Crystal record: Ge2SbAlSe5 (P3m1)

Ge2SbAlSe5 was built from Ge2SbAlTe5 (P3m1; itself made from Ge2Sb2Te5 by substitution) by replacing Te by Se.

How was it computed?
Quantum ESPRESSO relaxed the cell in rev-vdW-DF2, with SPMS 1.0 norm-conserving PBE pseudopotentials, cutoffs of 70 Ry for the orbitals and 280 Ry for the density, and Gaussian smearing of 0.02 eV. That geometry also served for the hybrid HSE06 (VASP). A copy was also relaxed with LDA (GPAW).

Computing times, on virtual CPUs of a shared server
Method | k-points | One run
rev-vdW-DF2 (Quantum ESPRESSO) | 8×8×2 | not given
LDA (GPAW) | 8×8×2 | 2.3 min on 2 CPUs
r2SCAN (GPAW) | 8×8×2 | 6 min on 2 CPUs
HSE06 (VASP) | 4×4×1 | not given
One run is the wall time to compute the 9-atom cell from scratch, at fixed geometry with those k-points, plus any analysis of its bands, orbitals and charges, which differs between methods.

The HSE06 k-mesh misses a band edge, which was reached by a step of 0.40 eV along the rev-vdW-DF2 bands.

Where are the atoms?
The crystal is trigonal (P3m1). Its primitive cell in JSON:
{"lattice_angstrom": [[1.9513, -3.3797, 0.0], [-3.9025, 0.0, 0.0], [0.0, 0.0, -15.9051]], "species": ["Al", "Ge", "Ge", "Sb", "Se", "Se", "Se", "Se", "Se"], "fractional": [[0.0, 0.0, 0.3186], [0.3333, 0.6667, 0.1078], [0.6667, 0.3333, 0.9004], [0.0, 0.0, 0.6748], [0.0, 0.0, 0.0095], [0.6667, 0.3333, 0.2174], [0.3333, 0.6667, 0.8029], [0.3333, 0.6667, 0.3937], [0.6667, 0.3333, 0.575]]}

What does the calculation predict?
Property | rev-vdW-DF2 | HSE06 | LDA
Band gap (eV) | 0.35 | 0.68 | 0.14
Formation energy (eV/atom) | −0.399 | n/a | −0.391
Volume per atom (Å³) | 23.31 | n/a | 21.91

In rev-vdW-DF2 the gap is indirect.